Relaxed structures: Sr2Pt4Al3Si

In Sr2Pt4Al3Si, one Al atom in 9 (4-fold site) was replaced by Ni, Cd or Pb. All runs used one cell of 30 atoms, in which the atoms and the lattice relaxed.

Sr2Pt4Al3Si (C222), relaxed in PBEsol:
{"group": "C222", "cell": {"a": 6.187, "b": 6.2, "c": 9.924}, "sites": [["Al", "2c", 0, 0.5, 0.5], ["Al", "4k", 0.25, 0.25, 0.8753], ["Pt", "2a", 0, 0, 0], ["Pt", "2b", 0, 0.5, 0], ["Pt", "4k", 0.25, 0.25, 0.6213], ["Si", "2d", 0, 0, 0.5], ["Sr", "4k", 0.25, 0.25, 0.2492]]}

Ni substituting for Al (4-fold site) in Sr2Pt4Al3Si (C222), 1 in 9, relaxed in PBEsol:
{"group": "C222", "cell": {"a": 5.925, "b": 19.331, "c": 9.869}, "sites": [["Al", "4h", 0, 0.1641, 0.5], ["Al", "4k", 0.25, 0.25, 0.1283], ["Al", "8l", 0.2475, 0.0841, 0.8746], ["Ni", "2c", 0, 0.5, 0.5], ["Pt", "2a", 0, 0, 0], ["Pt", "2b", 0, 0.5, 0], ["Pt", "4g", 0, 0.1678, 0], ["Pt", "4g", 0, 0.3328, 0], ["Pt", "4k", 0.25, 0.25, 0.3851], ["Pt", "8l", 0.2476, 0.0826, 0.6194], ["Si", "2d", 0, 0, 0.5], ["Si", "4h", 0, 0.3358, 0.5], ["Sr", "4k", 0.25, 0.25, 0.7477], ["Sr", "8l", 0.2454, 0.4192, 0.2538]]}

Ni substituting for Al (4-fold site) in Sr2Pt4Al3Si (C222), 1 in 9, relaxed in r2SCAN:
{"group": "C222", "cell": {"a": 5.971, "b": 19.51, "c": 9.876}, "sites": [["Al", "4h", 0, 0.1643, 0.5], ["Al", "4k", 0.25, 0.25, 0.1256], ["Al", "8l", 0.2473, 0.0839, 0.876], ["Ni", "2c", 0, 0.5, 0.5], ["Pt", "2a", 0, 0, 0], ["Pt", "2b", 0, 0.5, 0], ["Pt", "4g", 0, 0.1674, 0], ["Pt", "4g", 0, 0.3331, 0], ["Pt", "4k", 0.25, 0.25, 0.3848], ["Pt", "8l", 0.2468, 0.0829, 0.6188], ["Si", "2d", 0, 0, 0.5], ["Si", "4h", 0, 0.3356, 0.5], ["Sr", "4k", 0.25, 0.25, 0.7481], ["Sr", "8l", 0.245, 0.4191, 0.2537]]}

Ni substituting for Al (4-fold site) in Sr2Pt4Al3Si (C222), 1 in 9, relaxed in HSE06:
{"group": "C222", "cell": {"a": 5.917, "b": 19.989, "c": 9.723}, "sites": [["Al", "4h", 0, 0.1645, 0.5], ["Al", "4k", 0.25, 0.25, 0.1244], ["Al", "8l", 0.2452, 0.0841, 0.8782], ["Ni", "2c", 0, 0.5, 0.5], ["Pt", "2a", 0, 0, 0], ["Pt", "2b", 0, 0.5, 0], ["Pt", "4g", 0, 0.1679, 0], ["Pt", "4g", 0, 0.3332, 0], ["Pt", "4k", 0.25, 0.25, 0.3881], ["Pt", "8l", 0.244, 0.0831, 0.6166], ["Si", "2d", 0, 0, 0.5], ["Si", "4h", 0, 0.3361, 0.5], ["Sr", "4k", 0.25, 0.25, 0.7482], ["Sr", "8l", 0.243, 0.4198, 0.2541]]}

Cd substituting for Al (4-fold site) in Sr2Pt4Al3Si (C222), 1 in 9, relaxed in PBEsol:
{"group": "C222", "cell": {"a": 5.917, "b": 19.771, "c": 9.845}, "sites": [["Al", "4h", 0, 0.1792, 0.5], ["Al", "4k", 0.25, 0.25, 0.0995], ["Al", "8l", 0.2474, 0.0782, 0.8654], ["Cd", "2c", 0, 0.5, 0.5], ["Pt", "2a", 0, 0, 0], ["Pt", "2b", 0, 0.5, 0], ["Pt", "4g", 0, 0.1569, 0], ["Pt", "4g", 0, 0.3436, 0], ["Pt", "4k", 0.25, 0.25, 0.3605], ["Pt", "8l", 0.2281, 0.0912, 0.6119], ["Si", "2d", 0, 0, 0.5], ["Si", "4h", 0, 0.3275, 0.5], ["Sr", "4k", 0.25, 0.25, 0.7616], ["Sr", "8l", 0.2449, 0.4124, 0.254]]}

Cd substituting for Al (4-fold site) in Sr2Pt4Al3Si (C222), 1 in 9, relaxed in r2SCAN:
{"group": "C222", "cell": {"a": 5.97, "b": 19.9, "c": 9.87}, "sites": [["Al", "4h", 0, 0.1776, 0.5], ["Al", "4k", 0.25, 0.25, 0.1027], ["Al", "8l", 0.2474, 0.0793, 0.8694], ["Cd", "2c", 0, 0.5, 0.5], ["Pt", "2a", 0, 0, 0], ["Pt", "2b", 0, 0.5, 0], ["Pt", "4g", 0, 0.1588, 0], ["Pt", "4g", 0, 0.3416, 0], ["Pt", "4k", 0.25, 0.25, 0.3644], ["Pt", "8l", 0.2282, 0.0907, 0.6139], ["Si", "2d", 0, 0, 0.5], ["Si", "4h", 0, 0.3279, 0.5], ["Sr", "4k", 0.25, 0.25, 0.7601], ["Sr", "8l", 0.2448, 0.413, 0.2532]]}

Cd substituting for Al (4-fold site) in Sr2Pt4Al3Si (C222), 1 in 9, relaxed in HSE06:
{"group": "C222", "cell": {"a": 5.94, "b": 20.066, "c": 9.815}, "sites": [["Al", "4h", 0, 0.1784, 0.5], ["Al", "4k", 0.25, 0.25, 0.0996], ["Al", "8l", 0.2463, 0.0787, 0.8681], ["Cd", "2c", 0, 0.5, 0.5], ["Pt", "2a", 0, 0, 0], ["Pt", "2b", 0, 0.5, 0], ["Pt", "4g", 0, 0.1578, 0], ["Pt", "4g", 0, 0.3429, 0], ["Pt", "4k", 0.25, 0.25, 0.3636], ["Pt", "8l", 0.2249, 0.0907, 0.6114], ["Si", "2d", 0, 0, 0.5], ["Si", "4h", 0, 0.3278, 0.5], ["Sr", "4k", 0.25, 0.25, 0.7597], ["Sr", "8l", 0.243, 0.4122, 0.2539]]}

Pb substituting for Al (4-fold site) in Sr2Pt4Al3Si (C222), 1 in 9, relaxed in PBEsol:
{"group": "C222", "cell": {"a": 6.222, "b": 18.979, "c": 9.881}, "sites": [["Al", "4h", 0, 0.172, 0.5], ["Al", "4k", 0.25, 0.25, 0.1191], ["Al", "8l", 0.2479, 0.0832, 0.8778], ["Pb", "2c", 0, 0.5, 0.5], ["Pt", "2a", 0, 0, 0], ["Pt", "2b", 0, 0.5, 0], ["Pt", "4g", 0, 0.1666, 0], ["Pt", "4g", 0, 0.3346, 0], ["Pt", "4k", 0.25, 0.25, 0.3738], ["Pt", "8l", 0.2328, 0.0899, 0.6248], ["Si", "2d", 0, 0, 0.5], ["Si", "4h", 0, 0.3288, 0.5], ["Sr", "4k", 0.25, 0.25, 0.7555], ["Sr", "8l", 0.2494, 0.4148, 0.2474]]}

Pb substituting for Al (4-fold site) in Sr2Pt4Al3Si (C222), 1 in 9, relaxed in r2SCAN:
{"group": "C222", "cell": {"a": 6.262, "b": 19.128, "c": 9.909}, "sites": [["Al", "4h", 0, 0.1717, 0.5], ["Al", "4k", 0.25, 0.25, 0.1184], ["Al", "8l", 0.2472, 0.0834, 0.8794], ["Pb", "2c", 0, 0.5, 0.5], ["Pt", "2a", 0, 0, 0], ["Pt", "2b", 0, 0.5, 0], ["Pt", "4g", 0, 0.1671, 0], ["Pt", "4g", 0, 0.3345, 0], ["Pt", "4k", 0.25, 0.25, 0.3743], ["Pt", "8l", 0.2324, 0.0899, 0.625], ["Si", "2d", 0, 0, 0.5], ["Si", "4h", 0, 0.3282, 0.5], ["Sr", "4k", 0.25, 0.25, 0.7553], ["Sr", "8l", 0.2489, 0.4149, 0.2477]]}

Pb substituting for Al (4-fold site) in Sr2Pt4Al3Si (C222), 1 in 9, relaxed in HSE06:
{"group": "C222", "cell": {"a": 6.248, "b": 19.198, "c": 9.874}, "sites": [["Al", "4h", 0, 0.1714, 0.5], ["Al", "4k", 0.25, 0.25, 0.1188], ["Al", "8l", 0.2463, 0.0836, 0.8796], ["Pb", "2c", 0, 0.5, 0.5], ["Pt", "2a", 0, 0, 0], ["Pt", "2b", 0, 0.5, 0], ["Pt", "4g", 0, 0.1677, 0], ["Pt", "4g", 0, 0.3346, 0], ["Pt", "4k", 0.25, 0.25, 0.3756], ["Pt", "8l", 0.2323, 0.0895, 0.6242], ["Si", "2d", 0, 0, 0.5], ["Si", "4h", 0, 0.3288, 0.5], ["Sr", "4k", 0.25, 0.25, 0.7541], ["Sr", "8l", 0.2482, 0.4148, 0.248]]}
